Crystal record: Ag2PbSnTe4 (I-4)

Ag2PbSnTe4 was modelled from Cu2PbSnTe4 (I-4; itself made from LiGaTe2 by substitution) by replacing Cu by Ag.

Method
We optimised the atoms and lattice with plane-wave PBEsol in VASP, keeping the symmetry. For comparison we relaxed it with the machine-learned potential PET-OMAD-S.

Computing times, on virtual CPUs of a shared server
Method | k-points | One run
PBEsol (VASP) | 8×8×8 | 2.7 min on 6 CPUs
MS2 (VASP) | 8×8×8 | 10 min on 12 CPUs
PET-OMAD-S | n/a | under 1 s on 1 CPU
One run is the wall time to compute the 8-atom cell from scratch, at fixed geometry with those k-points, plus any analysis of its bands, orbitals and charges, which differs between methods.

Structure
The crystal is tetragonal (I-4). Its primitive cell in extended XYZ format, in Å:
8
Lattice="6.71 -3.2558 -3.2558 6.71 3.2558 3.2558 -6.71 -3.2558 3.2558" pbc="T T T"
Ag 6.71 0 0
Ag 3.355 0 3.256
Sn 0 0 0
Te 5.154 -1.46 1.778
Te 1.556 -1.478 4.716
Te 8.266 -1.778 -1.46
Te -1.556 -1.796 1.478
Pb 3.355 -3.256 0

Ag has 4 Te at 2.75 to 2.78 Å; Sn has 4 Te at 2.80 Å.

Properties
Property | Method and value
Formation energy (eV/atom) | PBEsol gives −0.060, PET-OMAD-S gives −0.052
Volume per atom (Å³) | PBEsol gives 35.56, PET-OMAD-S gives 35.73
Highest TO phonon at Γ (cm⁻¹) | PET-OMAD-S gives 166

It has no band gap in PBEsol.

Stability
At 0 K, local-orbital PBEsol in the program CP2K finds a vibration that is very soft or unstable.